Relaxed structures: Cr3C2

Films of Cr3C2 with (0001) faces were cut to different thicknesses. Each has the bulk's composition, and bare surfaces. The in-plane lattice was held at the bulk's, and all atoms relaxed.

Cr3C2 (R-3c), relaxed in LDA (our DFT code):
{"group": "R-3c", "cell": {"a": 4.791, "c": 13.508}, "sites": [["C", "12c", 0, 0, 0.1565], ["Cr", "18e", 0, 0.3165, 0.75]]}

Cr3C2 (R-3c), relaxed in SG4 (VASP):
{"group": "R-3c", "cell": {"a": 4.826, "c": 13.602}, "sites": [["C", "12c", 0, 0, 0.1566], ["Cr", "18e", 0, 0.3169, 0.75]]}

The (0001) surface of Cr3C2 (R-3c), 4.5 Å film, spin-polarized, relaxed in PBEsol (VASP):
10
Lattice="4.8305 0 0 -2.4153 4.1833 0 0 0 17.2554" pbc="T T F"
C 2.415 1.394 6.577
Cr 3.099 0.044 7.646
Cr 0.904 1.478 7.646
Cr 3.243 2.662 7.646
C 0 0 8.444
C 0 2.789 8.812
Cr 1.587 0.127 9.609
Cr 3.927 1.311 9.609
Cr 1.732 2.745 9.609
C 2.415 1.394 10.678

The (0001) surface of Cr3C2 (R-3c), 4.5 Å film, spin-polarized, relaxed in LDA (our DFT code):
10
Lattice="4.7915 0 0 -2.3957 4.1495 0 0 0 17.2554" pbc="T T F"
C 2.396 1.383 6.6
Cr 3.06 0.033 7.656
Cr 0.895 1.483 7.656
Cr 3.233 2.633 7.656
C 0 0 8.409
C 0 2.766 8.846
Cr 1.558 0.133 9.599
Cr 3.897 1.283 9.599
Cr 1.732 2.733 9.599
C 2.396 1.383 10.655

The (0001) surface of Cr3C2 (R-3c), 4.5 Å film, spin-polarized, relaxed in r2SCAN (our DFT code) (doubtful):
10
Lattice="4.8658 0 0 -2.4329 4.2139 0 0 0 17.2554" pbc="T T F"
C 2.433 1.405 6.56
Cr 3.19 0.092 7.631
Cr 0.918 1.405 7.631
Cr 3.191 2.717 7.631
C 0 0 8.628
C 0 2.809 8.628
Cr 1.675 0.092 9.624
Cr 3.948 1.405 9.624
Cr 1.675 2.717 9.624
C 2.433 1.405 10.696

The (0001) surface of Cr3C2 (R-3c), 6.8 Å film, relaxed in PBEsol (VASP):
15
Lattice="4.8305 0 0 -2.4153 4.1833 0 0 0 19.5218" pbc="T T F"
C 2.415 1.394 6.614
Cr 3.212 0.11 7.688
Cr 0.904 1.347 7.688
Cr 3.13 2.726 7.688
C 0 2.789 8.452
C 0 0 8.699
Cr -0.793 1.415 9.761
Cr 1.586 2.789 9.761
Cr -0.793 4.163 9.761
C 2.415 1.394 10.822
C 0 2.789 11.07
Cr 3.32 0.047 11.833
Cr 0.796 1.285 11.833
Cr 3.13 2.851 11.833
C 0 0 12.908

The (0001) surface of Cr3C2 (R-3c), 6.8 Å film, relaxed in LDA (our DFT code):
15
Lattice="4.7915 0 0 -2.3957 4.1495 0 0 0 19.5218" pbc="T T F"
C 2.396 1.383 6.639
Cr 3.186 0.107 7.703
Cr 0.896 1.337 7.703
Cr 3.106 2.705 7.703
C 0 2.766 8.464
C 0 0 8.707
Cr -0.787 1.403 9.761
Cr 1.574 2.766 9.761
Cr -0.787 4.13 9.761
C 2.396 1.383 10.815
C 0 2.766 11.058
Cr 3.292 0.046 11.819
Cr 0.79 1.276 11.819
Cr 3.106 2.827 11.819
C 0 0 12.883

The (0001) surface of Cr3C2 (R-3c), 6.8 Å film, relaxed in r2SCAN (our DFT code):
15
Lattice="4.8658 0 0 -2.4329 4.2139 0 0 0 19.5218" pbc="T T F"
C 2.433 1.405 6.634
Cr 3.239 0.11 7.688
Cr 0.909 1.354 7.688
Cr 3.151 2.75 7.688
C 0 2.809 8.418
C 0 0 8.703
Cr -0.798 1.426 9.761
Cr 1.597 2.809 9.761
Cr -0.798 4.192 9.761
C 2.433 1.405 10.818
C 0 2.809 11.104
Cr 3.342 0.051 11.834
Cr 0.806 1.295 11.834
Cr 3.151 2.868 11.834
C 0 0 12.887

The (0001) surface of Cr3C2 (R-3c), 9.1 Å film, relaxed in PBEsol (VASP):
20
Lattice="4.8305 0 0 -2.4153 4.1833 0 0 0 21.7883" pbc="T T F"
C 2.415 1.394 6.632
Cr 3.284 0.14 7.683
Cr 0.894 1.27 7.683
Cr 3.068 2.774 7.683
C 0 2.789 8.351
C 0 0 8.878
Cr -0.869 1.525 9.704
Cr 1.529 2.668 9.704
Cr -0.66 4.174 9.704
C 2.415 1.394 10.852
C 0 2.789 10.936
Cr 3.075 0.01 12.084
Cr 0.886 1.516 12.084
Cr 3.285 2.658 12.084
C 0 0 12.911
C 2.415 1.394 13.437
Cr -0.652 1.41 14.105
Cr 1.521 2.914 14.105
Cr -0.868 4.044 14.105
C 0 2.789 15.156

The (0001) surface of Cr3C2 (R-3c), 9.1 Å film, relaxed in LDA (our DFT code):
20
Lattice="4.7915 0 0 -2.3957 4.1495 0 0 0 21.7883" pbc="T T F"
C 2.396 1.383 6.665
Cr 3.259 0.137 7.704
Cr 0.885 1.259 7.704
Cr 3.043 2.754 7.704
C 0 2.766 8.371
C 0 0 8.893
Cr -0.864 1.514 9.711
Cr 1.516 2.644 9.711
Cr -0.653 4.141 9.711
C 2.396 1.383 10.854
C 0 2.766 10.934
Cr 3.048 0.009 12.077
Cr 0.879 1.505 12.077
Cr 3.26 2.635 12.077
C 0 0 12.895
C 2.396 1.383 13.417
Cr -0.648 1.395 14.085
Cr 1.511 2.891 14.085
Cr -0.863 4.013 14.085
C 0 2.766 15.123

The (0001) surface of Cr3C2 (R-3c), 9.1 Å film, relaxed in SG4 (VASP):
20
Lattice="4.8266 0 0 -2.4133 4.1799 0 0 0 21.7883" pbc="T T F"
C 2.413 1.393 6.626
Cr 3.276 0.137 7.678
Cr 0.893 1.274 7.678
Cr 3.07 2.769 7.678
C 0 2.787 8.363
C 0 0 8.863
Cr -0.864 1.517 9.709
Cr 1.532 2.673 9.709
Cr -0.668 4.17 9.709
C 2.413 1.393 10.851
C 0 2.787 10.938
Cr 3.081 0.01 12.08
Cr 0.881 1.507 12.08
Cr 3.277 2.663 12.08
C 0 0 12.925
C 2.413 1.393 13.426
Cr -0.657 1.411 14.11
Cr 1.52 2.906 14.11
Cr -0.863 4.043 14.11
C 0 2.787 15.163

The (0001) surface of Cr3C2 (R-3c), 9.1 Å film, relaxed in r2SCAN (our DFT code):
20
Lattice="4.8658 0 0 -2.4329 4.2139 0 0 0 21.7883" pbc="T T F"
C 2.433 1.405 6.654
Cr 3.31 0.143 7.691
Cr 0.902 1.276 7.691
Cr 3.087 2.795 7.691
C 0 2.809 8.307
C 0 0 8.906
Cr -0.881 1.542 9.701
Cr 1.538 2.679 9.701
Cr -0.656 4.206 9.701
C 2.433 1.405 10.852
C 0 2.809 10.936
Cr 3.089 0.008 12.087
Cr 0.895 1.535 12.087
Cr 3.314 2.671 12.087
C 0 0 12.882
C 2.433 1.405 13.481
Cr -0.654 1.419 14.097
Cr 1.531 2.938 14.097
Cr -0.877 4.071 14.097
C 0 2.809 15.135
